Crystal record: Al5P3As2 (R3m)

Al5P3As2 was derived from Ga5P3As2 (R3m; itself made from GaP by substitution) by replacing Ga by Al.

Method
The geometry is from PBE (VASP, 450 eV cutoff) under symmetry constraints. Single-point runs followed with the hybrid HSEsol (our DFT code). Values from the machine-learned potential PET-OMat-S follow a separate relaxation.

Computing times, on virtual CPUs of a shared Intel Xeon (Granite Rapids) server
Method | k-points | One run
PBE (VASP) | 8×8×8 | not given
r2SCAN+D4 (our DFT code) | 8×8×8 | 69 s on 1 CPU
HSEsol (our DFT code) | 4×4×4 | 7.4 min on 1 CPU
PET-OMat-S | n/a | under 1 s on 1 CPU
One run is the wall time to compute the 10-atom cell from scratch, at fixed geometry with those k-points, plus any analysis of its bands, orbitals and charges, which differs between methods.

The formation energy's elemental references include orthorhombic P.

Structure
data_Al5P3As2
_symmetry_space_group_name_H-M 'R3m'
_symmetry_Int_Tables_number 160
_cell_length_a 3.956
_cell_length_b 3.956
_cell_length_c 48.467
_cell_angle_alpha 90
_cell_angle_beta 90
_cell_angle_gamma 120
loop_
_atom_site_label
_atom_site_fract_x
_atom_site_fract_y
_atom_site_fract_z
P1 0 0 0.4501
P2 0 0 0.2509
P3 0 0 0.6493
Al1 0 0 0.9984
Al2 0 0 0.4009
Al3 0 0 0.7992
Al4 0 0 0.2017
Al5 0 0 0.6
As1 0 0 0.0494
As2 0 0 0.8502

Properties
Property | Method and value
Band gap (eV) | PBE gives 1.38, HSEsol gives 1.96
Formation energy (eV/atom) | PBE gives −0.565, PET-OMat-S gives −0.562
Volume per atom (Å³) | PBE gives 21.89, PET-OMat-S gives 21.90
Bulk modulus (GPa) | PET-OMat-S gives 75
Harmonic-mean electron mass (m_e) | PBE gives 0.329
Harmonic-mean hole mass (m_e) | PBE gives 0.30

In PBE the gap is indirect; the valence edge is mainly As p.

Stability
At 0 K, PBE in our DFT code finds no imaginary vibration at the zone centre.